AgZnPS4 (I-4)

AgZnPS4 was derived from LiZnPS4 (I-4) by replacing Li by Ag.

Structure relaxed by PBEsol in the program VASP. Also run on that structure: the hybrid HSE06@PBE (GPAW). Relaxed separately: the machine-learned potential PET-OMat-S+D3(BJ).

Computing times, on virtual CPUs of a shared server
Method | k-points | One run
PBEsol (VASP) | 6×6×6 | not given
SCAN (VASP) | 6×6×6 | not given
HSE06@PBE (GPAW) | 3×3×3 | 66 s on 2 CPUs
PET-OMat-S+D3(BJ) | n/a | under 1 s on 1 CPU
One run is the wall time to compute the 7-atom cell from scratch, at fixed geometry with those k-points, plus any analysis of its bands, orbitals and charges, which differs between methods.

The HSE06@PBE k-mesh misses a band edge, which was reached by a step of 0.54 eV along the PBEsol bands. The formation energy's elemental references include orthorhombic P and the S8 molecule. For the thermal conductivity, force constants were fitted to randomly displaced supercells, with k-meshes of their own, for the phonons' Boltzmann equation with three-phonon, four-phonon and isotope scattering. The crystal is perfect, ordered and at its 0 K volume, and conduction by electrons is left out. With PBEsol, half of 51 measured crystals came within a fifth and nine in ten within a factor of 1.7, not counting the softest and most anharmonic, for which no value is given. Heat that tunnels between modes is added, by Wigner's formula. A learned potential lacks long-range dipole forces, and is typically 10 to 25% from DFT.

{"space_group": "I-4 (No. 82)", "abc_angstrom": [5.672, 5.672, 9.298], "angles": [90, 90, 90], "sites": [["Ag", "2b", 0, 0, 0.5], ["P", "2d", 0.5, 0, 0.25], ["S", "8g", 0.2655, 0.2115, 0.1407], ["Zn", "2a", 0, 0, 0]]}

Property | PBEsol | HSE06@PBE | PET-OMat-S+D3(BJ)
Band gap (eV) | 2.30 | 3.58 | n/a
Formation energy (eV/atom) | −0.387 | n/a | −0.441
Volume per atom (Å³) | 21.37 | n/a | 21.46
Mean lattice thermal conductivity at 300 K (W/(m K)) | 2.22 | n/a | 1.82

In PBEsol the gap is indirect; the valence edge is mainly S p and Ag d; the conduction edge is mainly S s and S p.

At 0 K, PBEsol finds no imaginary vibration at the zone centre.